Relaxed structures: TaCu3

In TaCu3, one Cu atom in 24 (13-fold site) was replaced by Ni or Ag. All runs used one cell of 32 atoms, in which the atoms and the lattice relaxed.

TaCu3 (P4/mmm), relaxed in r2SCAN:
{"group": "P4/mmm", "cell": {"a": 2.839, "c": 6.511}, "sites": [["Cu", "1b", 0, 0, 0.5], ["Cu", "2h", 0.5, 0.5, 0.2816], ["Ta", "1a", 0, 0, 0]]}

TaCu3 (P4/mmm), relaxed in PBEsol:
{"group": "P4/mmm", "cell": {"a": 2.824, "c": 6.492}, "sites": [["Cu", "1b", 0, 0, 0.5], ["Cu", "2h", 0.5, 0.5, 0.2805], ["Ta", "1a", 0, 0, 0]]}

TaCu3 (P4/mmm), relaxed in r2SCAN+rVV10:
{"group": "P4/mmm", "cell": {"a": 2.833, "c": 6.464}, "sites": [["Cu", "1b", 0, 0, 0.5], ["Cu", "2h", 0.5, 0.5, 0.2821], ["Ta", "1a", 0, 0, 0]]}

Ni substituting for Cu (13-fold site) in TaCu3 (P4/mmm), 1 in 24, relaxed in r2SCAN:
{"group": "I4mm", "cell": {"a": 8.015, "c": 13.023}, "sites": [["Cu", "2a", 0, 0, 0.3586], ["Cu", "2a", 0, 0, 0.6414], ["Cu", "2a", 0, 0, 0.8586], ["Cu", "4b", 0, 0.5, 0.1412], ["Cu", "4b", 0, 0.5, 0.3594], ["Cu", "8c", 0.2496, 0.2496, 0.3592], ["Cu", "8c", 0.2497, 0.2497, 0.1412], ["Cu", "8d", 0, 0.2482, 0.2493], ["Cu", "8d", 0, 0.2504, 0.7502], ["Ni", "2a", 0, 0, 0.1353], ["Ta", "8d", 0, 0.2484, 0.0009], ["Ta", "8d", 0, 0.2501, 0.5004]]}

Ni substituting for Cu (13-fold site) in TaCu3 (P4/mmm), 1 in 24, relaxed in PBEsol:
{"group": "I4mm", "cell": {"a": 7.967, "c": 13.01}, "sites": [["Cu", "2a", 0, 0, 0.3594], ["Cu", "2a", 0, 0, 0.6406], ["Cu", "2a", 0, 0, 0.8592], ["Cu", "4b", 0, 0.5, 0.1407], ["Cu", "4b", 0, 0.5, 0.3599], ["Cu", "8c", 0.2496, 0.2496, 0.3598], ["Cu", "8c", 0.2497, 0.2497, 0.1406], ["Cu", "8d", 0, 0.2482, 0.2493], ["Cu", "8d", 0, 0.2503, 0.7501], ["Ni", "2a", 0, 0, 0.135], ["Ta", "8d", 0, 0.2482, 0.0009], ["Ta", "8d", 0, 0.2504, 0.5004]]}

Ni substituting for Cu (13-fold site) in TaCu3 (P4/mmm), 1 in 24, relaxed in r2SCAN+rVV10:
{"group": "I4mm", "cell": {"a": 7.999, "c": 12.93}, "sites": [["Cu", "2a", 0, 0, 0.3582], ["Cu", "2a", 0, 0, 0.6416], ["Cu", "2a", 0, 0, 0.8583], ["Cu", "4b", 0, 0.5, 0.1415], ["Cu", "4b", 0, 0.5, 0.3591], ["Cu", "8c", 0.2496, 0.2496, 0.359], ["Cu", "8c", 0.2497, 0.2497, 0.1415], ["Cu", "8d", 0, 0.2484, 0.2494], ["Cu", "8d", 0, 0.2504, 0.7502], ["Ni", "2a", 0, 0, 0.1359], ["Ta", "8d", 0, 0.2484, 0.0008], ["Ta", "8d", 0, 0.2501, 0.5004]]}

Ag substituting for Cu (13-fold site) in TaCu3 (P4/mmm), 1 in 24, relaxed in r2SCAN:
{"group": "I4mm", "cell": {"a": 8.026, "c": 13.217}, "sites": [["Ag", "2a", 0, 0, 0.1451], ["Cu", "2a", 0, 0, 0.3587], ["Cu", "2a", 0, 0, 0.6413], ["Cu", "2a", 0, 0, 0.8588], ["Cu", "4b", 0, 0.5, 0.1379], ["Cu", "4b", 0, 0.5, 0.3619], ["Cu", "8c", 0.2497, 0.2497, 0.3594], ["Cu", "8c", 0.2498, 0.2498, 0.1399], ["Cu", "8d", 0, 0.251, 0.7497], ["Cu", "8d", 0, 0.2613, 0.2536], ["Ta", "8d", 0, 0.2488, 0.5003], ["Ta", "8d", 0, 0.253, 0.9962]]}

Ag substituting for Cu (13-fold site) in TaCu3 (P4/mmm), 1 in 24, relaxed in PBEsol (doubtful: it relaxed to a cell whose proportions differ from the given one's by over 8%):
{"group": "I4mm", "cell": {"a": 7.649, "c": 14.377}, "sites": [["Ag", "2a", 0, 0, 0.1423], ["Cu", "2a", 0, 0, 0.36], ["Cu", "2a", 0, 0, 0.6377], ["Cu", "2a", 0, 0, 0.8621], ["Cu", "4b", 0, 0.5, 0.136], ["Cu", "4b", 0, 0.5, 0.3639], ["Cu", "8c", 0.2476, 0.2476, 0.6372], ["Cu", "8c", 0.25, 0.25, 0.8623], ["Cu", "8d", 0, 0.2499, 0.7503], ["Cu", "8d", 0, 0.2607, 0.253], ["Ta", "8d", 0, 0.2489, 0.4995], ["Ta", "8d", 0, 0.2523, 0.9973]]}

Ag substituting for Cu (13-fold site) in TaCu3 (P4/mmm), 1 in 24, relaxed in r2SCAN+rVV10:
{"group": "I4mm", "cell": {"a": 8.007, "c": 13.127}, "sites": [["Ag", "2a", 0, 0, 0.145], ["Cu", "2a", 0, 0, 0.3586], ["Cu", "2a", 0, 0, 0.6417], ["Cu", "2a", 0, 0, 0.8584], ["Cu", "4b", 0, 0.5, 0.1383], ["Cu", "4b", 0, 0.5, 0.3615], ["Cu", "8c", 0.2496, 0.2496, 0.1402], ["Cu", "8c", 0.2497, 0.2497, 0.3591], ["Cu", "8d", 0, 0.2511, 0.7497], ["Cu", "8d", 0, 0.2609, 0.2536], ["Ta", "8d", 0, 0.2487, 0.5004], ["Ta", "8d", 0, 0.253, 0.9962]]}
